Crystal record: Pt4NiAl2Si3 (Amm2)

Pt4NiAl2Si3 was built from Pt4NiAl5 (Cmmm; itself made from PtAl by substitution) by replacing 60% of the Al by Co in an ordered pattern, then replacing Co by Si.

We optimised the atoms and lattice with plane-wave PBEsol in our DFT code, keeping the symmetry. We then ran the hybrid HSE06 (our DFT code) on the result.

Computing times, on virtual CPUs of a shared AMD EPYC server
Method | k-points | One run
PBEsol (our DFT code) | 8×8×8 | 95 s on 1 CPU
r2SCAN (VASP) | 8×8×8 | not given
HISS (our DFT code) | 8×8×8 | 3.1 min on 12 CPUs
HSE06 (our DFT code) | 8×8×8 | 2.2 min on 12 CPUs
PBEsol+DMFT (w2dynamics) | 12×8×8 | not given
One run is the wall time to compute the 10-atom cell from scratch, at fixed geometry with those k-points, plus any analysis of its bands, orbitals and charges, which differs between methods. DMFT's k-points and times are for primitive cells, which can have fewer atoms, and one run covers its bands and all the iterations of its loop.

The cell's proportions changed by 45% as it relaxed. A machine-learned potential finds that this structure, once disturbed, distorts and gains at least 10 meV per atom. The properties listed below are for a state with no moment on Ni. HSE06 tends to make a metal's bands too wide and its moments too large, so a GGA is often nearer to measurement. The density of states is a broadened average over interpolated bands, and can be 20% or more from the value at the Fermi level itself.

Method | Formation energy (eV/atom) | Volume per atom (Å³) | Density of states at E_F (states/eV per atom) | Highest phonon at Γ (cm⁻¹)
PBEsol | −0.539 | 13.70 | 0.31 | 341
HSE06 | n/a | n/a | 0.23 | n/a

It has no band gap in PBEsol. It has none in HISS or HSE06 either. With 11×11×11 k-points in place of 8×8×8, PBEsol gives a density of states at E_F of 0.34 states/eV per atom. The machine-learned potential MACE-MPA-0 has no result, as it relaxes the crystal to another structure. Dynamical mean-field theory (PBEsol+DMFT in w2dynamics; U = 8.5 eV and J = 0.93 eV on Ni d) describes the paramagnet at 600 K. Such results depend on U and J. The paramagnet is a Fermi liquid. It has a mass enhancement of 1.0 and no large unscreened d moment.

At 0 K, PBEsol finds it unstable, with imaginary vibration at the zone centre (down to 52i cm⁻¹).

{"space_group": "Amm2 (No. 38)", "abc_angstrom": [2.951, 4.197, 22.131], "angles": [90, 90, 90], "sites": [["Al", "2a", 0, 0, 0.7079], ["Si", "2a", 0, 0, 0.091], ["Al", "2a", 0, 0, 0.4977], ["Si", "2a", 0, 0, 0.9163], ["Si", "2a", 0, 0, 0.2948], ["Ni", "2b", 0.5, 0, 0.0066], ["Pt", "2b", 0.5, 0, 0.5929], ["Pt", "2b", 0.5, 0, 0.4003], ["Pt", "2b", 0.5, 0, 0.8085], ["Pt", "2b", 0.5, 0, 0.184]]}